Orthorhombic Pb3C2Ge from first principles

This crystal was built from Si3C2Ge (Imm2; itself made from SiC by substitution) by replacing Si by Pb.

We optimised the atoms and lattice with plane-wave PBEsol in GPAW, keeping the symmetry. For comparison we relaxed it with the machine-learned potential MACE-MPA-0 and rev-vdW-DF2 (VASP).

Computing times, on virtual CPUs of a shared server
Method | k-points | One run
PBEsol (GPAW) | 10×10×10 | 2.8 min on 8 CPUs
rev-vdW-DF2 (VASP) | 10×10×10 | not given
r2SCAN+rVV10 (VASP) | 10×10×10 | not given
MACE-MPA-0 | n/a | under 1 s on 1 CPU
One run is the wall time to compute the 6-atom cell from scratch, at fixed geometry with those k-points, plus any analysis of its bands, orbitals and charges, which differs between methods.

The density of states is a broadened average over interpolated bands, and can be 20% or more from the value at the Fermi level itself. The formation energy's elemental references include diamond-cubic C.

Formation energy (eV/atom): PBEsol gives 1.130, MACE-MPA-0 gives 1.082, rev-vdW-DF2 gives 1.140
Volume per atom (Å³): PBEsol gives 22.10, MACE-MPA-0 gives 22.32, rev-vdW-DF2 gives 23.00
Bulk modulus (GPa): MACE-MPA-0 gives 60
Density of states at E_F (states/eV per atom): PBEsol gives 0.16, rev-vdW-DF2 gives 0.16
Shear modulus (GPa): MACE-MPA-0 gives 26
Highest phonon at Γ (cm⁻¹): MACE-MPA-0 gives 401

It has no band gap in PBEsol.

At 0 K, local-orbital PBE+D3 in the program CP2K finds no imaginary vibration at the zone centre. In PBEsol it is unstable against its elements.

data_Pb3C2Ge
_symmetry_space_group_name_H-M 'Imm2'
_symmetry_Int_Tables_number 44
_cell_length_a 3.854
_cell_length_b 11.964
_cell_length_c 5.753
_cell_angle_alpha 90
_cell_angle_beta 90
_cell_angle_gamma 90
loop_
_atom_site_label
_atom_site_fract_x
_atom_site_fract_y
_atom_site_fract_z
C1 0 0.3284 0.9976
Pb1 0 0.1871 0.7244
Pb2 0.5 0 0.3158
Ge1 0 0 0.9903